Crystal record: HfNbC2 (P4/nmm)

HfNbC2 was derived from HfC (Fm-3m) by making a 2 + 2 superlattice of Hf and Nb (001) planes.

Method
Structure relaxed by PBEsol in a DFT program. Relaxed separately: the machine-learned potential PET-OMAD-S.

Computing times, on virtual CPUs of a shared Intel Xeon (Granite Rapids) server
Method | k-points | One run
PBEsol | 11×11×4 | 53 s on 1 CPU
PET-OMAD-S | n/a | under 1 s on 1 CPU
One run is the wall time to compute the 8-atom cell from scratch, at fixed geometry with those k-points, plus any analysis of its bands, orbitals and charges, which differs between methods.

The density of states is a broadened average over interpolated bands, and can be 20% or more from the value at the Fermi level itself. The formation energy's elemental references include diamond-cubic C. The resistivity is only the part that phonons cause in a perfect, ordered crystal, by the Boltzmann equation with harmonic phonons and no thermal expansion. In tests, half of 39 compounds measured 1.2 to 2 times PBEsol's, in part from their defects. A third measured more, carbides often several times as much, and a few somewhat less. Spin-orbit coupling is left out, and can matter with Hf: in tests with Ta, W, Re, Ir and Pt, leaving it out put the resistivity 4 to 36% low. The mean over directions is the inverse of the mean conductivity, and is near a polycrystal's value. A review of the runs doubts the resistivity from phonons at 300 K (mean over directions) from PBEsol, as the k-mesh, or the interpolation on it, may be too coarse.

Structure
The crystal is tetragonal, P4/nmm (No. 129, origin choice 1), with a = 3.204 Å, c = 9.032 Å. Its sites are C 2c (1/2, 0, 0.122), 2c (0, 1/2, 0.371); Nb 2c (0, 1/2, 0.123); Hf 2c (1/2, 0, 0.373).

Properties
Property | Method and value
Formation energy (eV/atom) | PBEsol gives −0.817, PET-OMAD-S gives −0.841
Volume per atom (Å³) | PBEsol gives 11.59, PET-OMAD-S gives 11.60
Resistivity from phonons at 300 K (mean over directions), in μΩ cm | PBEsol gives 34.4
Bulk modulus (GPa) | PBEsol gives 282, PET-OMAD-S gives 252
Density of states within 0.4 eV of E_F (states/eV per atom) | PBEsol gives 0.30

It has no band gap in PBEsol.

Stability
At 0 K, PBEsol finds no imaginary vibration in a supercell of 144 atoms.